Computed properties of Mo3ZrS6Te2 (Imm2)

Mo3ZrS6Te2 was modelled from W3VS6Te2 (Imm2; itself made from WS2 by substitution) by replacing V by Zr, then replacing W by Mo.

How was it computed?
r2SCAN+D3(BJ): meta-GGA DFT (our DFT code), gave the structure
HSE06+D3(BJ): hybrid DFT (our DFT code), at the r2SCAN+D3(BJ) geometry
rVV10: plane-wave DFT (our DFT code), relaxed for itself

Computing times, on virtual CPUs of a shared AMD EPYC server
Method | k-points | One run
r2SCAN+D3(BJ) (our DFT code) | 10×10×10 | 2.1 min on 4 CPUs
r2SCAN+D3(BJ) (VASP) | 10×10×10 | not given
rVV10 (our DFT code) | 10×10×10 | 2.9 min on 2 CPUs
r2SCAN (our DFT code) | 10×10×10 | 2.4 min on 2 CPUs
HSE06+D3(BJ) (our DFT code) | 10×10×10 | 4.7 min on 16 CPUs
One run is the wall time to compute the 12-atom cell from scratch, at fixed geometry with those k-points, plus any analysis of its bands, orbitals and charges, which differs between methods.

The formation energy's elemental references include the S8 molecule. HSE06+D3(BJ) tends to make a metal's bands too wide and its moments too large, so a GGA is often nearer to measurement. The density of states is a broadened average over interpolated bands, and can be 20% or more from the value at the Fermi level itself.

Where are the atoms?
The crystal is orthorhombic (Imm2). Its primitive cell in POSCAR format:
Mo3ZrS6Te2
1.0
0 3.346 0
5.8136 0 0
2.9068 -1.673 -12.8318
S Zr Te Mo
6 1 2 3
Direct
0.9414 0.7493 0.8829
0.8056 0.5198 0.6113
0.0586 0.6322 0.1171
0.1944 0.1311 0.3887
0.4371 0.2269 0.8743
0.5629 0.1011 0.1257
0 0.3276 0
0.6752 0.649 0.3505
0.3248 0.9995 0.6495
0.5 0.849 0
0.2502 0.407 0.5004
0.7498 0.9074 0.4996

What does the calculation predict?
Property | r2SCAN+D3(BJ) | HSE06+D3(BJ) | rVV10
Formation energy (eV/atom) | −0.959 | n/a | −0.853
Volume per atom (Å³) | 20.80 | n/a | 21.55
Density of states within 0.4 eV of E_F (states/eV per atom) | 0.41 | 0.29 | 0.48

It has no band gap in r2SCAN+D3(BJ), and the states at the Fermi level are mainly Mo d and S p. It has none in HSE06+D3(BJ) either.